Relaxed structures: Y3AlC

In Y3AlC, a fraction x of the Y atoms was replaced by Ti. Every composition used one cell of 5 atoms with 3 of these sites, and the atoms and the lattice relaxed.

Y3AlC (Pm-3m), relaxed in SCAN+rVV10 (VASP):
{"group": "Pm-3m", "cell": {"a": 4.872}, "sites": [["Al", "1a", 0, 0, 0], ["C", "1b", 0.5, 0.5, 0.5], ["Y", "3c", 0, 0.5, 0.5]]}

Y2TiAlC (P4/mmm), unstable to distortion according to a learned potential, relaxed in PBEsol (VASP):
{"group": "P4/mmm", "cell": {"a": 4.814, "c": 4.232}, "sites": [["Al", "1a", 0, 0, 0], ["C", "1d", 0.5, 0.5, 0.5], ["Ti", "1c", 0.5, 0.5, 0], ["Y", "2e", 0, 0.5, 0.5]]}

Y2TiAlC (P4/mmm), unstable to distortion according to a learned potential, relaxed in LDA (Quantum ESPRESSO):
{"group": "P4/mmm", "cell": {"a": 4.774, "c": 4.194}, "sites": [["Al", "1a", 0, 0, 0], ["C", "1d", 0.5, 0.5, 0.5], ["Ti", "1c", 0.5, 0.5, 0], ["Y", "2e", 0, 0.5, 0.5]]}

Y2TiAlC (P4/mmm), unstable to distortion according to a learned potential, relaxed in SCAN+rVV10 (VASP):
{"group": "P4/mmm", "cell": {"a": 4.852, "c": 4.249}, "sites": [["Al", "1a", 0, 0, 0], ["C", "1d", 0.5, 0.5, 0.5], ["Ti", "1c", 0.5, 0.5, 0], ["Y", "2e", 0, 0.5, 0.5]]}

YTi2AlC (P4/mmm), unstable to distortion according to a learned potential, relaxed in PBEsol (VASP):
{"group": "P4/mmm", "cell": {"a": 4.237, "c": 4.682}, "sites": [["Al", "1a", 0, 0, 0], ["C", "1d", 0.5, 0.5, 0.5], ["Ti", "2e", 0, 0.5, 0.5], ["Y", "1c", 0.5, 0.5, 0]]}

YTi2AlC (P4/mmm), unstable to distortion according to a learned potential, relaxed in LDA (Quantum ESPRESSO):
{"group": "P4/mmm", "cell": {"a": 4.201, "c": 4.645}, "sites": [["Al", "1a", 0, 0, 0], ["C", "1d", 0.5, 0.5, 0.5], ["Ti", "2e", 0, 0.5, 0.5], ["Y", "1c", 0.5, 0.5, 0]]}

YTi2AlC (P4/mmm), unstable to distortion according to a learned potential, relaxed in SCAN+rVV10 (VASP):
{"group": "P4/mmm", "cell": {"a": 4.259, "c": 4.726}, "sites": [["Al", "1a", 0, 0, 0], ["C", "1d", 0.5, 0.5, 0.5], ["Ti", "2e", 0, 0.5, 0.5], ["Y", "1c", 0.5, 0.5, 0]]}

Ti3AlC (Pm-3m), relaxed in SCAN+rVV10 (VASP):
{"group": "Pm-3m", "cell": {"a": 4.16}, "sites": [["Al", "1a", 0, 0, 0], ["C", "1b", 0.5, 0.5, 0.5], ["Ti", "3c", 0, 0.5, 0.5]]}
